Relaxed structures: TiRuRhZn

The outermost plane of Rh on both faces of a (110) film of TiRuRhZn was replaced by Ni, Pd or Ir. The film has 16 atoms in its cell. They relaxed, at the in-plane lattice that an earlier step gave it.

A (110) film of TiRuRhZn, about 8 Å thick, relaxed in PBEsol:
16
Lattice="6.0196 0 0 0 4.2565 0 0 0 19.3848" pbc="T T F"
Zn 0.002 2.128 6.312
Rh 1.423 0 6.605
Ru 4.597 0 6.609
Ti 3.031 2.128 6.638
Zn 3.012 0 8.63
Ru 1.494 2.128 8.582
Rh 4.524 2.128 8.621
Ti 5.995 0 8.673
Ti 2.985 2.128 10.712
Rh 1.514 0 10.764
Ru 4.504 0 10.803
Zn 0.002 2.128 10.755
Ti 0.021 0 12.746
Ru 1.588 2.128 12.775
Rh 4.433 2.128 12.78
Zn 3.012 0 13.073

A (110) film of TiRuRhZn, about 8 Å thick, relaxed in r2SCAN:
16
Lattice="6.0196 0 0 0 4.2565 0 0 0 19.3848" pbc="T T F"
Zn 0.001 2.128 6.311
Rh 1.43 0 6.561
Ru 4.585 0 6.567
Ti 3.033 2.128 6.622
Zn 3.012 0 8.614
Ti 6.001 0 8.646
Ru 1.494 2.128 8.581
Rh 4.522 2.128 8.62
Ti 2.991 2.128 10.739
Rh 1.512 0 10.765
Ru 4.504 0 10.803
Zn 0.003 2.128 10.77
Ti 0.024 0 12.763
Ru 1.575 2.128 12.818
Rh 4.44 2.128 12.823
Zn 3.01 0 13.074

A (110) film of TiRuRhZn, about 8 Å thick, with Ni for the outermost Rh, relaxed in PBEsol:
16
Lattice="6.0196 0 0 0 4.2565 0 0 0 19.7621" pbc="T T F"
Zn 0.063 2.128 6.526
Ru 4.61 0 6.813
Ti 3.085 2.128 6.824
Ni 1.376 0 6.924
Ru 1.475 2.128 8.735
Zn 2.989 0 8.804
Rh 4.512 2.128 8.809
Ti 5.968 0 8.9
Ti 2.958 2.128 10.862
Rh 1.502 0 10.953
Ru 4.485 0 11.027
Zn 5.999 2.128 10.958
Ni 4.386 2.128 12.838
Ti 0.075 0 12.938
Ru 1.6 2.128 12.949
Zn 3.073 0 13.236

A (110) film of TiRuRhZn, about 8 Å thick, with Ni for the outermost Rh, relaxed in r2SCAN:
16
Lattice="6.0196 0 0 0 4.2565 0 0 0 19.7621" pbc="T T F"
Zn 0.066 2.128 6.515
Ru 4.599 0 6.774
Ti 3.077 2.128 6.802
Ni 1.387 0 6.89
Ru 1.476 2.128 8.733
Zn 2.991 0 8.794
Rh 4.51 2.128 8.804
Ti 5.972 0 8.877
Ti 2.963 2.128 10.885
Rh 1.5 0 10.958
Ru 4.486 0 11.029
Zn 6.001 2.128 10.968
Ni 4.397 2.128 12.872
Ti 0.067 0 12.96
Ru 1.589 2.128 12.988
Zn 3.076 0 13.247

A (110) film of TiRuRhZn, about 8 Å thick, with Pd for the outermost Rh, relaxed in PBEsol:
16
Lattice="6.0196 0 0 0 4.2565 0 0 0 19.7621" pbc="T T F"
Zn 0 2.128 6.461
Pd 1.444 0 6.751
Ru 4.586 0 6.808
Ti 3.134 2.128 6.79
Ru 1.46 2.128 8.724
Zn 2.993 0 8.827
Rh 4.505 2.128 8.806
Ti 5.956 0 8.911
Ti 2.946 2.128 10.851
Zn 6.003 2.128 10.935
Rh 1.495 0 10.956
Ru 4.47 0 11.038
Ti 0.125 0 12.972
Ru 1.576 2.128 12.954
Pd 4.454 2.128 13.011
Zn 3.01 0 13.302

A (110) film of TiRuRhZn, about 8 Å thick, with Pd for the outermost Rh, relaxed in r2SCAN:
16
Lattice="6.0196 0 0 0 4.2565 0 0 0 19.7621" pbc="T T F"
Zn 0.001 2.128 6.45
Pd 1.449 0 6.709
Ru 4.578 0 6.767
Ti 3.13 2.128 6.772
Ru 1.46 2.128 8.724
Zn 2.995 0 8.814
Rh 4.504 2.128 8.8
Ti 5.961 0 8.89
Ti 2.951 2.128 10.872
Zn 6.004 2.128 10.948
Rh 1.494 0 10.962
Ru 4.47 0 11.038
Ti 0.12 0 12.99
Ru 1.569 2.128 12.995
Pd 4.459 2.128 13.053
Zn 3.011 0 13.312

A (110) film of TiRuRhZn, about 8 Å thick, with Ir for the outermost Rh, relaxed in PBEsol:
16
Lattice="6.0196 0 0 0 4.2565 0 0 0 19.7621" pbc="T T F"
Zn 0.008 2.128 6.374
Ir 1.382 0 6.821
Ru 4.655 0 6.812
Ti 2.995 2.128 6.785
Zn 3.023 0 8.818
Ru 1.493 2.128 8.757
Rh 4.532 2.128 8.783
Ti 5.991 0 8.915
Ti 2.981 2.128 10.847
Zn 0.014 2.128 10.944
Rh 1.522 0 10.979
Ru 4.502 0 11.005
Ir 4.392 2.128 12.941
Ti 6.005 0 12.977
Ru 1.645 2.128 12.95
Zn 3.018 0 13.388

A (110) film of TiRuRhZn, about 8 Å thick, with Ir for the outermost Rh, relaxed in r2SCAN:
16
Lattice="6.0196 0 0 0 4.2565 0 0 0 19.7621" pbc="T T F"
Zn 0.004 2.128 6.357
Ir 1.387 0 6.784
Ru 4.638 0 6.771
Ti 2.998 2.128 6.77
Zn 3.024 0 8.804
Ru 1.496 2.128 8.761
Rh 4.531 2.128 8.786
Ti 5.998 0 8.884
Ti 2.989 2.128 10.878
Rh 1.521 0 10.976
Ru 4.506 0 11.001
Zn 0.015 2.128 10.958
Ti 6.008 0 12.992
Ru 1.629 2.128 12.991
Ir 4.397 2.128 12.978
Zn 3.014 0 13.405
